Relaxed structures: W2Mo2S3Se5

In W2Mo2S3Se5, one Mo atom in 6 (next to 6 Se) was replaced by V, Fe or Sb. All runs used one cell of 36 atoms, in which the atoms and the lattice relaxed.

V substituting for Mo (next to 6 Se) in W2Mo2S3Se5 (P3m1), 1 in 6, spin-polarized, relaxed in PBE+D3(BJ) (VASP):
{"group": "P31m", "cell": {"a": 5.594, "c": 24.923}, "sites": [["Mo", "2b", "1/3", "2/3", 0.6281], ["Mo", "3c", 0, 0.6665, 0.8732], ["S", "1a", 0, 0, 0.8122], ["S", "2b", "1/3", "2/3", 0.812], ["S", "3c", 0, 0.6667, 0.0612], ["S", "3c", 0, 0.6667, 0.1855], ["Se", "1a", 0, 0, 0.3045], ["Se", "1a", 0, 0, 0.4413], ["Se", "1a", 0, 0, 0.9416], ["Se", "2b", "1/3", "2/3", 0.3045], ["Se", "2b", "1/3", "2/3", 0.4415], ["Se", "2b", "1/3", "2/3", 0.9416], ["Se", "3c", 0, 0.6732, 0.5613], ["Se", "3c", 0, 0.6733, 0.6947], ["V", "1a", 0, 0, 0.628], ["W", "1a", 0, 0, 0.1234], ["W", "2b", "1/3", "2/3", 0.1234], ["W", "3c", 0, 0.6665, 0.3729]]}

Fe substituting for Mo (next to 6 Se) in W2Mo2S3Se5 (P3m1), 1 in 6, spin-polarized, relaxed in PBE+D3(BJ) (VASP):
{"group": "P31m", "cell": {"a": 5.576, "c": 25.025}, "sites": [["Fe", "1a", 0, 0, 0.6282], ["Mo", "2b", "1/3", "2/3", 0.6282], ["Mo", "3c", 0, 0.6666, 0.8739], ["S", "1a", 0, 0, 0.8131], ["S", "2b", "1/3", "2/3", 0.8127], ["S", "3c", 0, 0.6667, 0.0612], ["S", "3c", 0, 0.6667, 0.1853], ["Se", "1a", 0, 0, 0.3038], ["Se", "1a", 0, 0, 0.4402], ["Se", "1a", 0, 0, 0.9423], ["Se", "2b", "1/3", "2/3", 0.3038], ["Se", "2b", "1/3", "2/3", 0.4407], ["Se", "2b", "1/3", "2/3", 0.9422], ["Se", "3c", 0, 0.6812, 0.5622], ["Se", "3c", 0, 0.6814, 0.6943], ["W", "1a", 0, 0, 0.1232], ["W", "2b", "1/3", "2/3", 0.1232], ["W", "3c", 0, 0.6664, 0.3721]]}

Sb substituting for Mo (next to 6 Se) in W2Mo2S3Se5 (P3m1), 1 in 6, relaxed in PBE+D3(BJ) (VASP):
{"group": "P31m", "cell": {"a": 5.649, "c": 25.07}, "sites": [["Mo", "2b", "1/3", "2/3", 0.6282], ["Mo", "3c", 0, 0.6669, 0.8754], ["S", "1a", 0, 0, 0.8148], ["S", "2b", "1/3", "2/3", 0.8151], ["S", "3c", 0, 0.6667, 0.0619], ["S", "3c", 0, 0.6667, 0.1847], ["Sb", "1a", 0, 0, 0.6286], ["Se", "1a", 0, 0, 0.3031], ["Se", "1a", 0, 0, 0.4385], ["Se", "1a", 0, 0, 0.943], ["Se", "2b", "1/3", "2/3", 0.3031], ["Se", "2b", "1/3", "2/3", 0.4381], ["Se", "2b", "1/3", "2/3", 0.9429], ["Se", "3c", 0, 0.6352, 0.6989], ["Se", "3c", 0, 0.6364, 0.5576], ["W", "1a", 0, 0, 0.1233], ["W", "2b", "1/3", "2/3", 0.1233], ["W", "3c", 0, 0.6669, 0.3707]]}
